Relaxed structures: ScTe

A uniaxial stress strained ScTe along [0001]. Positive strain is tensile. The atoms and the rest of the lattice relaxed, so that the only stress is the imposed one.

ScTe (P63/mmc), relaxed in LDA (GPAW):
{"group": "P6_3/mmc", "cell": {"a": 4.015, "c": 13.467}, "sites": [["Sc", "4f", "1/3", "2/3", 0.6189], ["Te", "2a", 0, 0, 0], ["Te", "2c", "1/3", "2/3", 0.25]]}

ScTe (P63/mmc), relaxed in SCAN (VASP):
{"group": "P6_3/mmc", "cell": {"a": 4.129, "c": 13.74}, "sites": [["Sc", "4f", "1/3", "2/3", 0.6197], ["Te", "2a", 0, 0, 0], ["Te", "2c", "1/3", "2/3", 0.25]]}

ScTe (P63/mmc), relaxed in AM05 (SIESTA):
{"group": "P6_3/mmc", "cell": {"a": 4.081, "c": 13.682}, "sites": [["Sc", "4f", "1/3", "2/3", 0.6188], ["Te", "2a", 0, 0, 0], ["Te", "2c", "1/3", "2/3", 0.25]]}

ScTe (P63/mmc), +1% uniaxial strain along [0001], relaxed in r2SCAN (VASP):
{"group": "P6_3/mmc", "cell": {"a": 4.12, "c": 13.904}, "sites": [["Sc", "4f", "1/3", "2/3", 0.6199], ["Te", "2a", 0, 0, 0], ["Te", "2c", "1/3", "2/3", 0.25]]}

ScTe (P63/mmc), +1% uniaxial strain along [0001], relaxed in PBEsol (VASP):
{"group": "P6_3/mmc", "cell": {"a": 4.047, "c": 13.793}, "sites": [["Sc", "4f", "1/3", "2/3", 0.6193], ["Te", "2a", 0, 0, 0], ["Te", "2c", "1/3", "2/3", 0.25]]}

ScTe (P63/mmc), +1% uniaxial strain along [0001], relaxed in AM05 (SIESTA):
{"group": "P6_3/mmc", "cell": {"a": 4.065, "c": 13.822}, "sites": [["Sc", "4f", "1/3", "2/3", 0.6192], ["Te", "2a", 0, 0, 0], ["Te", "2c", "1/3", "2/3", 0.25]]}

ScTe (P63/mmc), +2% uniaxial strain along [0001], relaxed in r2SCAN (VASP):
{"group": "P6_3/mmc", "cell": {"a": 4.105, "c": 14.042}, "sites": [["Sc", "4f", "1/3", "2/3", 0.6204], ["Te", "2a", 0, 0, 0], ["Te", "2c", "1/3", "2/3", 0.25]]}

ScTe (P63/mmc), +2% uniaxial strain along [0001], relaxed in PBEsol (VASP):
{"group": "P6_3/mmc", "cell": {"a": 4.03, "c": 13.929}, "sites": [["Sc", "4f", "1/3", "2/3", 0.6197], ["Te", "2a", 0, 0, 0], ["Te", "2c", "1/3", "2/3", 0.25]]}

ScTe (P63/mmc), +2% uniaxial strain along [0001], relaxed in AM05 (SIESTA):
{"group": "P6_3/mmc", "cell": {"a": 4.049, "c": 13.959}, "sites": [["Sc", "4f", "1/3", "2/3", 0.6196], ["Te", "2a", 0, 0, 0], ["Te", "2c", "1/3", "2/3", 0.25]]}

ScTe (P63/mmc), +3% uniaxial strain along [0001], relaxed in r2SCAN (VASP):
{"group": "P6_3/mmc", "cell": {"a": 4.089, "c": 14.179}, "sites": [["Sc", "4f", "1/3", "2/3", 0.6208], ["Te", "2a", 0, 0, 0], ["Te", "2c", "1/3", "2/3", 0.25]]}

ScTe (P63/mmc), +3% uniaxial strain along [0001], relaxed in PBEsol (VASP):
{"group": "P6_3/mmc", "cell": {"a": 4.014, "c": 14.066}, "sites": [["Sc", "4f", "1/3", "2/3", 0.6202], ["Te", "2a", 0, 0, 0], ["Te", "2c", "1/3", "2/3", 0.25]]}

ScTe (P63/mmc), +3% uniaxial strain along [0001], relaxed in LDA (GPAW):
{"group": "P6_3/mmc", "cell": {"a": 3.968, "c": 13.87}, "sites": [["Sc", "4f", "1/3", "2/3", 0.62], ["Te", "2a", 0, 0, 0], ["Te", "2c", "1/3", "2/3", 0.25]]}

ScTe (P63/mmc), +3% uniaxial strain along [0001], relaxed in SCAN (VASP):
{"group": "P6_3/mmc", "cell": {"a": 4.076, "c": 14.151}, "sites": [["Sc", "4f", "1/3", "2/3", 0.6215], ["Te", "2a", 0, 0, 0], ["Te", "2c", "1/3", "2/3", 0.25]]}

ScTe (P63/mmc), +3% uniaxial strain along [0001], relaxed in AM05 (SIESTA):
{"group": "P6_3/mmc", "cell": {"a": 4.031, "c": 14.095}, "sites": [["Sc", "4f", "1/3", "2/3", 0.6201], ["Te", "2a", 0, 0, 0], ["Te", "2c", "1/3", "2/3", 0.25]]}

ScTe (P63/mmc), +3% uniaxial strain along [0001], other dimensions held, relaxed in r2SCAN (VASP):
{"group": "P6_3/mmc", "cell": {"a": 4.137, "c": 14.179}, "sites": [["Sc", "4f", "1/3", "2/3", 0.6206], ["Te", "2a", 0, 0, 0], ["Te", "2c", "1/3", "2/3", 0.25]]}

ScTe (P63/mmc), +3% uniaxial strain along [0001], other dimensions held, relaxed in PBEsol (VASP):
{"group": "P6_3/mmc", "cell": {"a": 4.063, "c": 14.066}, "sites": [["Sc", "4f", "1/3", "2/3", 0.6199], ["Te", "2a", 0, 0, 0], ["Te", "2c", "1/3", "2/3", 0.25]]}

ScTe (P63/mmc), +3% uniaxial strain along [0001], other dimensions held, relaxed in AM05 (SIESTA):
{"group": "P6_3/mmc", "cell": {"a": 4.08, "c": 14.095}, "sites": [["Sc", "4f", "1/3", "2/3", 0.6196], ["Te", "2a", 0, 0, 0], ["Te", "2c", "1/3", "2/3", 0.25]]}
